Tetragonal Co4CuAl3 from first principles

Co4CuAl3 was derived from Co4NiAl3 (P4mm; itself made from Al by substitution) by replacing Ni by Cu.

Structure relaxed by PBEsol in the program VASP. Also run on that structure: MS1 (VASP). Relaxed separately: the machine-learned potential PET-OMat-S and r2SCAN (GPAW).

Computing times, on virtual CPUs of a shared Intel Xeon server
Method | k-points | One run
PBEsol (VASP) | 13×13×4 | not given
MS1 (VASP) | 13×13×4 | not given
r2SCAN (GPAW) | 13×13×4 | 9.4 min on 8 CPUs
PET-OMat-S | n/a | under 1 s on 1 CPU
PBEsol+DMFT (w2dynamics) | 16×16×4 | not given
One run is the wall time to compute the 8-atom cell from scratch, at fixed geometry with those k-points, plus any analysis of its bands, orbitals and charges, which differs between methods. DMFT's k-points and times are for primitive cells, which can have fewer atoms, and one run covers its bands and all the iterations of its loop.

MS1 is a meta-GGA “made simple”, with one fitted parameter. The density of states is a broadened average over interpolated bands, and can be 20% or more from the value at the Fermi level itself. The spins were started parallel, and another order may lie lower.

Property | PBEsol | PET-OMat-S | MS1 | r2SCAN
Formation energy (eV/atom) | −0.181 | −0.183 | n/a | −0.208
Spin moment per atom (μB) | 0.60 | n/a | 0.68 | 0.72
Volume per atom (Å³) | 11.79 | 12.18 | n/a | 12.04
Bulk modulus (GPa) | n/a | 146 | n/a | n/a
Density of states at E_F (states/eV per atom) | 0.76 | n/a | 0.34 | 0.29

It has no band gap in PBEsol, and the states at the Fermi level are mainly Co d. Dynamical mean-field theory (PBEsol+DMFT in w2dynamics; U = 7.3 eV and J = 0.88 eV on Co d) describes the paramagnet at 600 K. Such results depend on U and J. The paramagnet is a metal whose quasiparticles are damped, so its mass enhancement is rough. It has a mass enhancement of 3.3 and unscreened d moments of up to 1.4 μB.

At 0 K, PET-OMat-S finds it unstable, with imaginary vibration in a supercell of 32 atoms (down to 32i cm⁻¹).

The crystal is tetragonal (P4mm). Its primitive cell in JSON:
{"lattice_angstrom": [[0.0, 2.9054, 0.0], [0.0, 0.0, 2.9054], [11.1691, 0.0, 0.0]], "species": ["Al", "Al", "Al", "Co", "Co", "Co", "Co", "Cu"], "fractional": [[0.0, 0.0, 0.4799], [0.5, 0.5, 0.644], [0.5, 0.5, 0.8869], [0.0, 0.0, 0.0082], [0.5, 0.5, 0.1289], [0.0, 0.0, 0.2347], [0.0, 0.0, 0.7557], [0.5, 0.5, 0.3617]]}